Relaxed structures: Hf2Ge

One point defect at a time was put into Hf2Ge: Ge vacancy; Hf vacancy; Ge interstitial. The perfect cell has 24 atoms. Its lattice was held, and the atoms relaxed.

A neutral Ge vacancy in Hf2Ge (I4/mcm), 24-atom cell, relaxed in PBEsol (VASP):
{"group": "I422", "cell": {"a": 9.261, "c": 10.482}, "sites": [["Ge", "2a", 0, 0, 0], ["Ge", "4c", 0, 0.5, 0], ["Ge", "4d", 0, 0.5, 0.25], ["Ge", "4e", 0, 0, 0.2547], ["Hf", "16k", 0.0925, 0.248, 0.6265], ["Hf", "16k", 0.0962, 0.2496, 0.1255]]}

A neutral Hf vacancy in Hf2Ge (I4/mcm), 24-atom cell, relaxed in PBEsol (VASP):
{"group": "Imm2", "cell": {"a": 9.261, "b": 10.482, "c": 9.261}, "sites": [["Ge", "8e", 0.243, 0.3768, 0.2551], ["Ge", "8e", 0.246, 0.3756, 0.7468], ["Hf", "2a", 0, 0, 0.344], ["Hf", "2a", 0, 0, 0.6598], ["Hf", "2b", 0, 0.5, 0.6364], ["Hf", "4c", 0.1542, 0, 0.0012], ["Hf", "4c", 0.1582, 0.5, 0.9971], ["Hf", "4d", 0, 0.2495, 0.1572], ["Hf", "4d", 0, 0.2504, 0.8443], ["Hf", "8e", 0.1571, 0.2423, 0.5019]]}

A neutral Ge interstitial in Hf2Ge (I4/mcm), 24-atom cell, relaxed in PBEsol (VASP):
25
Lattice="0 -6.5485 -5.2412 0 -6.5485 5.2412 -6.5485 0 5.2412" pbc="T T T"
Hf -1.013 -8.809 -2.615
Hf -2.245 -5.536 -2.614
Hf -0.992 -10.863 -0.024
Hf -2.21 -7.613 -0.024
Hf -4.261 -5.562 -0.024
Hf -1.045 -4.663 -0.024
Ge -1.028 -2.246 -0.025
Ge -3.183 -9.856 1.332
Ge -6.542 -6.537 1.273
Ge -3.286 -3.28 1.273
Hf -1.013 -8.81 2.566
Hf -4.286 -7.578 2.565
Hf -2.245 -5.536 2.565
Hf -5.531 -4.292 2.594
Hf -4.286 -1.029 2.627
Ge -3.286 -9.829 3.919
Ge -6.516 -6.64 3.861
Ge -3.183 -3.307 3.861
Hf -5.508 -8.83 5.217
Hf -2.69 -7.132 5.217
Hf -4.48 -5.343 5.217
Hf -5.16 -2.229 5.217
Ge -6.516 -6.64 6.573
Hf -5.531 -4.292 7.84
Ge -6.542 -6.536 9.16
